Relaxed structures: Cu2CdSiS2Te2

A uniaxial stress strained Cu2CdSiS2Te2 along [001]. Positive strain is tensile. Indices refer to the conventional cell of the ordered crystal (C2). The atoms and the rest of the lattice relaxed, so that the only stress is the imposed one.

Cu2CdSiS2Te2 (C2), relaxed in AM05+U (VASP):
{"group": "C2", "cell": {"a": 12.25, "b": 5.764, "c": 5.76, "beta": 115.86}, "sites": [["Cd", "2a", 0, 0.4821, 0], ["Cu", "4c", 0.2497, 0.9959, 0.303], ["S", "4c", 0.1261, 0.2353, 0.4011], ["Si", "2b", 0, 0.0416, 0.5], ["Te", "4c", 0.1407, 0.7854, 0.8633]]}

Cu2CdSiS2Te2 (C2), relaxed in BEEF-vdW (VASP):
{"group": "C2", "cell": {"a": 12.46, "b": 5.904, "c": 5.898, "beta": 115.96}, "sites": [["Cd", "2a", 0, 0.4854, 0], ["Cu", "4c", 0.2499, 0.4946, 0.6971], ["S", "4c", 0.1237, 0.2325, 0.4013], ["Si", "2b", 0, 0.0417, 0.5], ["Te", "4c", 0.1398, 0.7878, 0.8598]]}

Cu2CdSiS2Te2 (C2), relaxed in r2SCAN+D3(BJ)-ATM (our DFT code):
{"group": "C2", "cell": {"a": 12.22, "b": 5.781, "c": 5.768, "beta": 115.93}, "sites": [["Cd", "2a", 0, 0.4779, 0], ["Cu", "4c", 0.2498, 0.9976, 0.3014], ["S", "4c", 0.1262, 0.2353, 0.4033], ["Si", "2b", 0, 0.0414, 0.5], ["Te", "4c", 0.1389, 0.7858, 0.8631]]}

Cu2CdSiS2Te2 (C2), relaxed in LDA (CP2K):
{"group": "C2", "cell": {"a": 12.136, "b": 5.708, "c": 5.711, "beta": 115.77}, "sites": [["Cd", "2a", 0, 0.48, 0], ["Cu", "4c", 0.2497, 0.9958, 0.3044], ["S", "4c", 0.128, 0.2361, 0.4023], ["Si", "2b", 0, 0.0431, 0.5], ["Te", "4c", 0.1404, 0.7849, 0.8645]]}

Cu2CdSiS2Te2 (C2), -2% uniaxial strain along [001], relaxed in HSE06 (our DFT code):
{"group": "C2", "cell": {"a": 12.404, "b": 5.865, "c": 5.693, "beta": 115.25}, "sites": [["Cd", "2a", 0, 0.4834, 0], ["Cu", "4c", 0.2492, 0.4964, 0.6964], ["S", "4c", 0.1222, 0.2332, 0.3984], ["Si", "2b", 0, 0.0397, 0.5], ["Te", "4c", 0.1378, 0.7872, 0.8599]]}

Cu2CdSiS2Te2 (C2), -2% uniaxial strain along [001], relaxed in PBEsol (our DFT code):
{"group": "C2", "cell": {"a": 12.22, "b": 5.785, "c": 5.633, "beta": 115.31}, "sites": [["Cd", "2a", 0, 0.4806, 0], ["Cu", "4c", 0.2492, 0.4961, 0.6947], ["S", "4c", 0.1275, 0.2361, 0.4002], ["Si", "2b", 0, 0.042, 0.5], ["Te", "4c", 0.1405, 0.7848, 0.8653]]}

Cu2CdSiS2Te2 (C2), -2% uniaxial strain along [001], relaxed in r2SCAN (our DFT code):
{"group": "C2", "cell": {"a": 12.324, "b": 5.846, "c": 5.677, "beta": 115.32}, "sites": [["Cd", "2a", 0, 0.4798, 0], ["Cu", "4c", 0.2491, 0.4976, 0.6965], ["S", "4c", 0.1256, 0.2343, 0.402], ["Si", "2b", 0, 0.0411, 0.5], ["Te", "4c", 0.1387, 0.7861, 0.8631]]}

Cu2CdSiS2Te2 (C2), -2% uniaxial strain along [001], relaxed in AM05+U (VASP):
{"group": "C2", "cell": {"a": 12.291, "b": 5.804, "c": 5.645, "beta": 115.27}, "sites": [["Cd", "2a", 0, 0.4833, 0], ["Cu", "4c", 0.2494, 0.496, 0.695], ["S", "4c", 0.1257, 0.2346, 0.3999], ["Si", "2b", 0, 0.0414, 0.5], ["Te", "4c", 0.1405, 0.7854, 0.8636]]}

Cu2CdSiS2Te2 (C2), -2% uniaxial strain along [001], relaxed in BEEF-vdW (VASP):
{"group": "C2", "cell": {"a": 12.504, "b": 5.945, "c": 5.781, "beta": 115.39}, "sites": [["Cd", "2a", 0, 0.4864, 0], ["Cu", "4c", 0.2492, 0.4947, 0.6956], ["S", "4c", 0.1234, 0.232, 0.4], ["Si", "2b", 0, 0.0416, 0.5], ["Te", "4c", 0.1396, 0.7877, 0.86]]}

Cu2CdSiS2Te2 (C2), -2% uniaxial strain along [001], relaxed in r2SCAN+D3(BJ)-ATM (our DFT code):
{"group": "C2", "cell": {"a": 12.265, "b": 5.822, "c": 5.652, "beta": 115.34}, "sites": [["Cd", "2a", 0, 0.4798, 0], ["Cu", "4c", 0.2491, 0.4975, 0.6961], ["S", "4c", 0.1258, 0.2345, 0.4017], ["Si", "2b", 0, 0.0411, 0.5], ["Te", "4c", 0.139, 0.7859, 0.8635]]}

Cu2CdSiS2Te2 (C2), -2% uniaxial strain along [001], relaxed in LDA (CP2K):
{"group": "C2", "cell": {"a": 12.176, "b": 5.75, "c": 5.597, "beta": 115.18}, "sites": [["Cd", "2a", 0, 0.4813, 0], ["Cu", "4c", 0.2491, 0.496, 0.6933], ["S", "4c", 0.1278, 0.2354, 0.401], ["Si", "2b", 0, 0.0429, 0.5], ["Te", "4c", 0.1403, 0.785, 0.8649]]}

Cu2CdSiS2Te2 (C2), -1% uniaxial strain along [001], relaxed in HSE06 (our DFT code):
{"group": "C2", "cell": {"a": 12.383, "b": 5.844, "c": 5.751, "beta": 115.54}, "sites": [["Cd", "2a", 0, 0.4828, 0], ["Cu", "4c", 0.2497, 0.4964, 0.6975], ["S", "4c", 0.1223, 0.2335, 0.399], ["Si", "2b", 0, 0.0399, 0.5], ["Te", "4c", 0.1378, 0.7872, 0.8597]]}

Cu2CdSiS2Te2 (C2), -1% uniaxial strain along [001], relaxed in PBEsol (our DFT code):
{"group": "C2", "cell": {"a": 12.199, "b": 5.764, "c": 5.69, "beta": 115.61}, "sites": [["Cd", "2a", 0, 0.48, 0], ["Cu", "4c", 0.2497, 0.496, 0.6958], ["S", "4c", 0.1276, 0.2365, 0.4008], ["Si", "2b", 0, 0.0422, 0.5], ["Te", "4c", 0.1406, 0.7848, 0.8651]]}

Cu2CdSiS2Te2 (C2), -1% uniaxial strain along [001], relaxed in r2SCAN (our DFT code):
{"group": "C2", "cell": {"a": 12.302, "b": 5.825, "c": 5.735, "beta": 115.61}, "sites": [["Cd", "2a", 0, 0.4789, 0], ["Cu", "4c", 0.2496, 0.4976, 0.6976], ["S", "4c", 0.1258, 0.2346, 0.4027], ["Si", "2b", 0, 0.0412, 0.5], ["Te", "4c", 0.1387, 0.7861, 0.8629]]}

Cu2CdSiS2Te2 (C2), -1% uniaxial strain along [001], relaxed in AM05+U (VASP):
{"group": "C2", "cell": {"a": 12.27, "b": 5.784, "c": 5.703, "beta": 115.56}, "sites": [["Cd", "2a", 0, 0.4827, 0], ["Cu", "4c", 0.2498, 0.496, 0.696], ["S", "4c", 0.1259, 0.235, 0.4005], ["Si", "2b", 0, 0.0415, 0.5], ["Te", "4c", 0.1406, 0.7854, 0.8635]]}

Cu2CdSiS2Te2 (C2), -1% uniaxial strain along [001], relaxed in BEEF-vdW (VASP):
{"group": "C2", "cell": {"a": 12.482, "b": 5.924, "c": 5.839, "beta": 115.68}, "sites": [["Cd", "2a", 0, 0.486, 0], ["Cu", "4c", 0.2495, 0.4946, 0.6962], ["S", "4c", 0.1235, 0.2322, 0.4006], ["Si", "2b", 0, 0.0417, 0.5], ["Te", "4c", 0.1397, 0.7878, 0.86]]}

Cu2CdSiS2Te2 (C2), -1% uniaxial strain along [001], relaxed in r2SCAN+D3(BJ)-ATM (our DFT code):
{"group": "C2", "cell": {"a": 12.243, "b": 5.801, "c": 5.71, "beta": 115.63}, "sites": [["Cd", "2a", 0, 0.4789, 0], ["Cu", "4c", 0.2497, 0.4975, 0.6973], ["S", "4c", 0.126, 0.2349, 0.4025], ["Si", "2b", 0, 0.0413, 0.5], ["Te", "4c", 0.1389, 0.7859, 0.8633]]}

Cu2CdSiS2Te2 (C2), -1% uniaxial strain along [001], relaxed in LDA (CP2K):
{"group": "C2", "cell": {"a": 12.156, "b": 5.729, "c": 5.654, "beta": 115.47}, "sites": [["Cd", "2a", 0, 0.4807, 0], ["Cu", "4c", 0.2497, 0.4959, 0.6944], ["S", "4c", 0.1279, 0.2358, 0.4016], ["Si", "2b", 0, 0.043, 0.5], ["Te", "4c", 0.1404, 0.7849, 0.8647]]}

Cu2CdSiS2Te2 (C2), +1% uniaxial strain along [001], relaxed in HSE06 (our DFT code):
{"group": "C2", "cell": {"a": 12.343, "b": 5.803, "c": 5.867, "beta": 116.12}, "sites": [["Cd", "2a", 0, 0.4814, 0], ["Cu", "4c", 0.2493, 0.9964, 0.3005], ["S", "4c", 0.1227, 0.2342, 0.4005], ["Si", "2b", 0, 0.0401, 0.5], ["Te", "4c", 0.1379, 0.7871, 0.8593]]}

Cu2CdSiS2Te2 (C2), +1% uniaxial strain along [001], relaxed in PBEsol (our DFT code):
{"group": "C2", "cell": {"a": 12.157, "b": 5.724, "c": 5.805, "beta": 116.21}, "sites": [["Cd", "2a", 0, 0.4783, 0], ["Cu", "4c", 0.2492, 0.9961, 0.3018], ["S", "4c", 0.1279, 0.2372, 0.4022], ["Si", "2b", 0, 0.0425, 0.5], ["Te", "4c", 0.1407, 0.7847, 0.8648]]}

Cu2CdSiS2Te2 (C2), +1% uniaxial strain along [001], relaxed in r2SCAN (our DFT code):
{"group": "C2", "cell": {"a": 12.259, "b": 5.785, "c": 5.851, "beta": 116.19}, "sites": [["Cd", "2a", 0, 0.477, 0], ["Cu", "4c", 0.2493, 0.9977, 0.3001], ["S", "4c", 0.1262, 0.2354, 0.4042], ["Si", "2b", 0, 0.0415, 0.5], ["Te", "4c", 0.1387, 0.7861, 0.8625]]}

Cu2CdSiS2Te2 (C2), +1% uniaxial strain along [001], relaxed in AM05+U (VASP):
{"group": "C2", "cell": {"a": 12.229, "b": 5.745, "c": 5.818, "beta": 116.15}, "sites": [["Cd", "2a", 0, 0.4814, 0], ["Cu", "4c", 0.2492, 0.9959, 0.3018], ["S", "4c", 0.1262, 0.2356, 0.4018], ["Si", "2b", 0, 0.0418, 0.5], ["Te", "4c", 0.1407, 0.7853, 0.8631]]}

Cu2CdSiS2Te2 (C2), +1% uniaxial strain along [001], relaxed in BEEF-vdW (VASP):
{"group": "C2", "cell": {"a": 12.439, "b": 5.885, "c": 5.957, "beta": 116.25}, "sites": [["Cd", "2a", 0, 0.4847, 0], ["Cu", "4c", 0.2496, 0.9947, 0.3018], ["S", "4c", 0.1239, 0.2328, 0.4021], ["Si", "2b", 0, 0.0417, 0.5], ["Te", "4c", 0.1398, 0.7878, 0.8596]]}

Cu2CdSiS2Te2 (C2), +1% uniaxial strain along [001], relaxed in r2SCAN+D3(BJ)-ATM (our DFT code):
{"group": "C2", "cell": {"a": 12.199, "b": 5.761, "c": 5.825, "beta": 116.22}, "sites": [["Cd", "2a", 0, 0.4768, 0], ["Cu", "4c", 0.2492, 0.9976, 0.3001], ["S", "4c", 0.1264, 0.2358, 0.4041], ["Si", "2b", 0, 0.0416, 0.5], ["Te", "4c", 0.1389, 0.7858, 0.8629]]}

Cu2CdSiS2Te2 (C2), +1% uniaxial strain along [001], relaxed in LDA (CP2K):
{"group": "C2", "cell": {"a": 12.117, "b": 5.688, "c": 5.768, "beta": 116.07}, "sites": [["Cd", "2a", 0, 0.4793, 0], ["Cu", "4c", 0.2492, 0.9958, 0.3032], ["S", "4c", 0.1282, 0.2365, 0.403], ["Si", "2b", 0, 0.0433, 0.5], ["Te", "4c", 0.1405, 0.7848, 0.8643]]}

Cu2CdSiS2Te2 (C2), +2% uniaxial strain along [001], relaxed in HSE06 (our DFT code):
{"group": "C2", "cell": {"a": 12.324, "b": 5.784, "c": 5.925, "beta": 116.41}, "sites": [["Cd", "2a", 0, 0.4807, 0], ["Cu", "4c", 0.2488, 0.9964, 0.2994], ["S", "4c", 0.1228, 0.2345, 0.4012], ["Si", "2b", 0, 0.0402, 0.5], ["Te", "4c", 0.138, 0.787, 0.859]]}

Cu2CdSiS2Te2 (C2), +2% uniaxial strain along [001], relaxed in PBEsol (our DFT code):
{"group": "C2", "cell": {"a": 12.137, "b": 5.705, "c": 5.863, "beta": 116.51}, "sites": [["Cd", "2a", 0, 0.4773, 0], ["Cu", "4c", 0.2487, 0.9963, 0.3006], ["S", "4c", 0.1281, 0.2376, 0.4031], ["Si", "2b", 0, 0.0426, 0.5], ["Te", "4c", 0.1407, 0.7846, 0.8647]]}

Cu2CdSiS2Te2 (C2), +2% uniaxial strain along [001], relaxed in r2SCAN (our DFT code):
{"group": "C2", "cell": {"a": 12.239, "b": 5.766, "c": 5.909, "beta": 116.48}, "sites": [["Cd", "2a", 0, 0.4759, 0], ["Cu", "4c", 0.2488, 0.9979, 0.2989], ["S", "4c", 0.1264, 0.2357, 0.4051], ["Si", "2b", 0, 0.0416, 0.5], ["Te", "4c", 0.1386, 0.786, 0.8622]]}

Cu2CdSiS2Te2 (C2), +2% uniaxial strain along [001], relaxed in AM05+U (VASP):
{"group": "C2", "cell": {"a": 12.21, "b": 5.727, "c": 5.876, "beta": 116.45}, "sites": [["Cd", "2a", 0, 0.4806, 0], ["Cu", "4c", 0.2487, 0.9959, 0.3006], ["S", "4c", 0.1264, 0.2359, 0.4025], ["Si", "2b", 0, 0.0419, 0.5], ["Te", "4c", 0.1408, 0.7853, 0.8629]]}

Cu2CdSiS2Te2 (C2), +2% uniaxial strain along [001], relaxed in BEEF-vdW (VASP):
{"group": "C2", "cell": {"a": 12.418, "b": 5.866, "c": 6.016, "beta": 116.53}, "sites": [["Cd", "2a", 0, 0.4842, 0], ["Cu", "4c", 0.2493, 0.9947, 0.3014], ["S", "4c", 0.124, 0.2329, 0.4027], ["Si", "2b", 0, 0.0417, 0.5], ["Te", "4c", 0.1399, 0.7878, 0.8595]]}

Cu2CdSiS2Te2 (C2), +2% uniaxial strain along [001], relaxed in r2SCAN+D3(BJ)-ATM (our DFT code):
{"group": "C2", "cell": {"a": 12.177, "b": 5.742, "c": 5.883, "beta": 116.51}, "sites": [["Cd", "2a", 0, 0.4757, 0], ["Cu", "4c", 0.2486, 0.9978, 0.2988], ["S", "4c", 0.1267, 0.2362, 0.405], ["Si", "2b", 0, 0.0417, 0.5], ["Te", "4c", 0.1388, 0.7858, 0.8626]]}

Cu2CdSiS2Te2 (C2), +2% uniaxial strain along [001], relaxed in LDA (CP2K):
{"group": "C2", "cell": {"a": 12.098, "b": 5.669, "c": 5.825, "beta": 116.36}, "sites": [["Cd", "2a", 0, 0.4785, 0], ["Cu", "4c", 0.2486, 0.9958, 0.302], ["S", "4c", 0.1284, 0.2369, 0.4037], ["Si", "2b", 0, 0.0434, 0.5], ["Te", "4c", 0.1405, 0.7848, 0.8641]]}

Cu2CdSiS2Te2 (C2), +2% uniaxial strain along [001], other dimensions held, relaxed in HSE06 (our DFT code):
{"group": "C2", "cell": {"a": 12.41, "b": 5.823, "c": 5.925, "beta": 116.28}, "sites": [["Cd", "2a", 0, 0.4812, 0], ["Cu", "4c", 0.2492, 0.9968, 0.2996], ["S", "4c", 0.1224, 0.2338, 0.4011], ["Si", "2b", 0, 0.0401, 0.5], ["Te", "4c", 0.1375, 0.7871, 0.8586]]}

Cu2CdSiS2Te2 (C2), +2% uniaxial strain along [001], other dimensions held, relaxed in PBEsol (our DFT code):
{"group": "C2", "cell": {"a": 12.225, "b": 5.744, "c": 5.863, "beta": 116.36}, "sites": [["Cd", "2a", 0, 0.4783, 0], ["Cu", "4c", 0.2491, 0.9964, 0.3013], ["S", "4c", 0.1278, 0.2369, 0.4029], ["Si", "2b", 0, 0.0424, 0.5], ["Te", "4c", 0.1406, 0.7848, 0.8644]]}

Cu2CdSiS2Te2 (C2), +2% uniaxial strain along [001], other dimensions held, relaxed in r2SCAN (our DFT code):
{"group": "C2", "cell": {"a": 12.327, "b": 5.805, "c": 5.909, "beta": 116.35}, "sites": [["Cd", "2a", 0, 0.4772, 0], ["Cu", "4c", 0.2493, 0.998, 0.2995], ["S", "4c", 0.126, 0.2349, 0.4047], ["Si", "2b", 0, 0.0415, 0.5], ["Te", "4c", 0.1384, 0.7861, 0.8619]]}

Cu2CdSiS2Te2 (C2), +2% uniaxial strain along [001], other dimensions held, relaxed in AM05+U (VASP):
{"group": "C2", "cell": {"a": 12.297, "b": 5.764, "c": 5.876, "beta": 116.31}, "sites": [["Cd", "2a", 0, 0.4811, 0], ["Cu", "4c", 0.2491, 0.9964, 0.3008], ["S", "4c", 0.1261, 0.2352, 0.4025], ["Si", "2b", 0, 0.0417, 0.5], ["Te", "4c", 0.1404, 0.7853, 0.8626]]}

Cu2CdSiS2Te2 (C2), +2% uniaxial strain along [001], other dimensions held, relaxed in BEEF-vdW (VASP):
{"group": "C2", "cell": {"a": 12.508, "b": 5.904, "c": 6.016, "beta": 116.41}, "sites": [["Cd", "2a", 0, 0.4848, 0], ["Cu", "4c", 0.2497, 0.9952, 0.3015], ["S", "4c", 0.1236, 0.2322, 0.4028], ["Si", "2b", 0, 0.0415, 0.5], ["Te", "4c", 0.1396, 0.7878, 0.8592]]}

Cu2CdSiS2Te2 (C2), +2% uniaxial strain along [001], other dimensions held, relaxed in r2SCAN+D3(BJ)-ATM (our DFT code):
{"group": "C2", "cell": {"a": 12.267, "b": 5.781, "c": 5.883, "beta": 116.38}, "sites": [["Cd", "2a", 0, 0.4769, 0], ["Cu", "4c", 0.249, 0.9979, 0.2994], ["S", "4c", 0.1262, 0.2354, 0.4046], ["Si", "2b", 0, 0.0416, 0.5], ["Te", "4c", 0.1386, 0.7859, 0.8622]]}

Cu2CdSiS2Te2 (C2), +2% uniaxial strain along [001], other dimensions held, relaxed in LDA (CP2K):
{"group": "C2", "cell": {"a": 12.182, "b": 5.708, "c": 5.825, "beta": 116.23}, "sites": [["Cd", "2a", 0, 0.4793, 0], ["Cu", "4c", 0.2491, 0.9962, 0.3027], ["S", "4c", 0.1282, 0.2362, 0.4037], ["Si", "2b", 0, 0.0432, 0.5], ["Te", "4c", 0.1404, 0.7848, 0.8641]]}
